Relaxed structures: CoNiSi4

In CoNiSi4, one Co atom in 4 was replaced by Cu, Zn or Ru. All runs used one cell of 24 atoms, in which the atoms and the lattice relaxed.

Cu substituting for Co in CoNiSi4 (Pmmn), 1 in 4, relaxed in PBEsol (VASP):
{"group": "Fmm2", "cell": {"a": 7.587, "b": 10.741, "c": 15.17}, "sites": [["Co", "4a", 0, 0, 0.1862], ["Co", "8b", 0.25, 0.25, 0.3129], ["Cu", "4a", 0, 0, 0.687], ["Ni", "4a", 0, 0, 0.4397], ["Ni", "4a", 0, 0, 0.9367], ["Ni", "8b", 0.25, 0.25, 0.0622], ["Si", "8c", 0, 0.1234, 0.0624], ["Si", "8c", 0, 0.1243, 0.312], ["Si", "8c", 0, 0.1284, 0.5614], ["Si", "8c", 0, 0.1294, 0.814], ["Si", "16e", 0.2429, 0.127, 0.1892], ["Si", "16e", 0.25, 0.1256, 0.9359]]}

Zn substituting for Co in CoNiSi4 (Pmmn), 1 in 4, relaxed in PBEsol (VASP):
{"group": "Fmm2", "cell": {"a": 7.651, "b": 10.817, "c": 15.234}, "sites": [["Co", "4a", 0, 0, 0.1863], ["Co", "8b", 0.25, 0.25, 0.3135], ["Ni", "4a", 0, 0, 0.4384], ["Ni", "4a", 0, 0, 0.9372], ["Ni", "8b", 0.25, 0.25, 0.0618], ["Si", "8c", 0, 0.1233, 0.0621], ["Si", "8c", 0, 0.1243, 0.3124], ["Si", "8c", 0, 0.1316, 0.5578], ["Si", "8c", 0, 0.1329, 0.8174], ["Si", "16e", 0.2368, 0.1292, 0.1894], ["Si", "16e", 0.2499, 0.1248, 0.4359], ["Zn", "4a", 0, 0, 0.6869]]}

Ru substituting for Co in CoNiSi4 (Pmmn), 1 in 4, relaxed in PBEsol (VASP):
{"group": "Fmm2", "cell": {"a": 7.584, "b": 10.799, "c": 15.197}, "sites": [["Co", "4a", 0, 0, 0.1868], ["Co", "8b", 0.25, 0.25, 0.3161], ["Ni", "4a", 0, 0, 0.4337], ["Ni", "4a", 0, 0, 0.9418], ["Ni", "8b", 0.25, 0.25, 0.0599], ["Ru", "4a", 0, 0, 0.6854], ["Si", "8c", 0, 0.1251, 0.0653], ["Si", "8c", 0, 0.1265, 0.3099], ["Si", "8c", 0, 0.1274, 0.5577], ["Si", "8c", 0, 0.1281, 0.8155], ["Si", "16e", 0.243, 0.1297, 0.1899], ["Si", "16e", 0.25, 0.1239, 0.436]]}
